Relaxed structures: CdSiCTe

In CdSiCTe, one Si atom in 9 was replaced by B, Al or Ga. All runs used one cell of 36 atoms, in which the atoms and the lattice relaxed.

B substituting for Si in CdSiCTe (P3m1), 1 in 9, relaxed in PBEsol (VASP):
36
Lattice="-5.7098 -3.4734 6.8064 0 6.5765 6.6237 -5.7098 3.4734 -6.8064" pbc="T T T"
Cd -5.66 3.387 -3.944
Te -5.539 3.428 -0.736
Si -5.641 7.78 0.461
Si -7.573 4.476 0.589
Si -9.516 1.129 0.67
Si -5.736 1.126 0.663
Si -1.876 1.126 0.663
B -3.806 3.99 0.716
C -3.806 4.245 2.129
C -5.642 7.753 2.22
C -7.604 4.516 2.341
C -5.764 1.075 2.42
C -1.848 1.075 2.42
C -9.516 1.156 2.423
Cd -3.806 6.439 2.539
Cd -7.607 6.745 2.707
Cd -5.751 3.312 2.807
Cd -1.861 3.312 2.807
Cd -9.516 3.401 2.817
Cd -7.662 -0.086 2.863
Cd -3.806 0.038 2.858
Te -5.702 3.2 5.848
Te -1.91 3.2 5.848
Te -9.516 3.28 5.779
Te -7.585 6.597 5.814
Te -3.806 6.576 5.79
Te -3.806 -0.16 5.942
Te -7.783 -0.045 6.071
Si -7.681 4.307 7.267
Si -3.806 4.381 7.304
Si -5.749 1.003 7.396
C -7.68 4.279 9.026
C -5.718 1.042 9.147
C -3.806 4.388 9.058
Cd -5.715 3.271 9.513
Te -5.737 3.124 12.621

Al substituting for Si in CdSiCTe (P3m1), 1 in 9, relaxed in PBEsol (VASP):
{"group": "R3m", "cell": {"a": 11.559, "c": 20.388}, "sites": [["Al", "3a", 0, 0, 0.5213], ["C", "3a", 0, 0, 0.1034], ["C", "3a", 0, 0, 0.4282], ["C", "3a", 0, 0, 0.7696], ["C", "18c", 0.0001, 0.3339, 0.1033], ["Cd", "9b", 0.11, 0.22, 0.4142], ["Cd", "9b", 0.1106, 0.5553, 0.7491], ["Cd", "9b", 0.1109, 0.5554, 0.415], ["Si", "3a", 0, 0, 0.1894], ["Si", "3a", 0, 0, 0.8556], ["Si", "18c", 0.0001, 0.3344, 0.1894], ["Te", "9b", 0.1074, 0.5537, 0.263], ["Te", "9b", 0.11, 0.555, 0.9288], ["Te", "9b", 0.1107, 0.5553, 0.5954]]}

Ga substituting for Si in CdSiCTe (P3m1), 1 in 9, relaxed in PBEsol (VASP) (doubtful):
{"group": "R3m", "cell": {"a": 11.56, "c": 20.374}, "sites": [["C", "3a", 0, 0, 0.1037], ["C", "3a", 0, 0, 0.4251], ["C", "3a", 0, 0, 0.7695], ["C", "18c", 0.0001, 0.3338, 0.1036], ["Cd", "9b", 0.1105, 0.5553, 0.4151], ["Cd", "9b", 0.1105, 0.5553, 0.7494], ["Cd", "9b", 0.111, 0.5555, 0.0803], ["Ga", "3a", 0, 0, 0.5187], ["Si", "3a", 0, 0, 0.1898], ["Si", "3a", 0, 0, 0.8555], ["Si", "18c", 0.0001, 0.3352, 0.1898], ["Te", "9b", 0.1077, 0.5539, 0.263], ["Te", "9b", 0.1096, 0.5548, 0.9289], ["Te", "9b", 0.1109, 0.5554, 0.5956]]}
